Trigonal Ti3CrSe8 from first principles

This crystal was modelled from TeSe2 (P-3m1) by replacing 25% of the Te by Cr in an ordered pattern, then replacing Te by Ti.

VASP relaxed the cell in r2SCAN+rVV10, with PBE PAW potentials (Ti_sv, Cr, Se), a 450 eV cutoff, Gaussian smearing of 0.1 eV. That geometry also served for PBEsol+SOC (VASP). A copy was also relaxed with rev-vdW-DF2 (VASP).

Computing times, on virtual CPUs of a shared Intel Xeon server
Method | k-points | One run
r2SCAN+rVV10 (VASP) | 6×5×5 | not given
rev-vdW-DF2 (VASP) | 6×5×5 | not given
PBEsol+SOC (VASP) | 6×5×5 | not given
TM (VASP) | 6×5×5 | not given
HSE06 (VASP) | 3×3×3 | not given
PBEsol+DMFT (w2dynamics) | 6×6×6 | 16 min on 8 CPUs
One run is the wall time to compute the 12-atom cell from scratch, at fixed geometry with those k-points, plus any analysis of its bands, orbitals and charges, which differs between methods. DMFT's k-points and times are for primitive cells, which can have fewer atoms, and one run covers its bands and all the iterations of its loop.

r2SCAN+rVV10 tends to overstate a metal's moments. The density of states is a broadened average over interpolated bands, and can be 20% or more from the value at the Fermi level itself. The spins were started parallel, and another order may lie lower.

Method | Formation energy (eV/atom) | Spin moment per atom (μB) | Volume per atom (Å³) | Density of states within 0.4 eV of E_F (states/eV per atom)
r2SCAN+rVV10 | −1.145 | 0.23 | 21.67 | 0.28
rev-vdW-DF2 | −0.971 | 0.22 | 21.09 | 0.38
PBEsol+SOC | n/a | 0.22 | n/a | 0.38

It has no band gap in r2SCAN+rVV10, and the states at the Fermi level are mainly Se p. Dynamical mean-field theory (PBEsol+DMFT in w2dynamics; U = 4.5 eV and J = 0.7 eV on Cr d; U = 3.7 eV and J = 0.57 eV on Ti d; a static U of 3 eV on Se p) describes the paramagnet at 600 K. Such results depend on U and J, and some true Mott insulators stay metals. The paramagnet is a metal whose carriers scatter strongly off the large moments of Cr, so no mass enhancement is given. It has unscreened d moments of up to 3.0 μB.

The crystal is trigonal (P-3m1). Its primitive cell in POSCAR format:
Ti3CrSe8
1.0
0 0 6.0601
7.039 0 0
3.5195 6.096 0
Se Cr Ti
8 1 3
Direct
0.2499 0.8346 0.3308
0.2499 0.8346 0.8346
0.2551 0.3333 0.3333
0.2499 0.3308 0.8346
0.7501 0.1654 0.1654
0.7501 0.1654 0.6692
0.7501 0.6692 0.1654
0.7449 0.6667 0.6667
0 0 0
0 0 0.5
0 0.5 0
0 0.5 0.5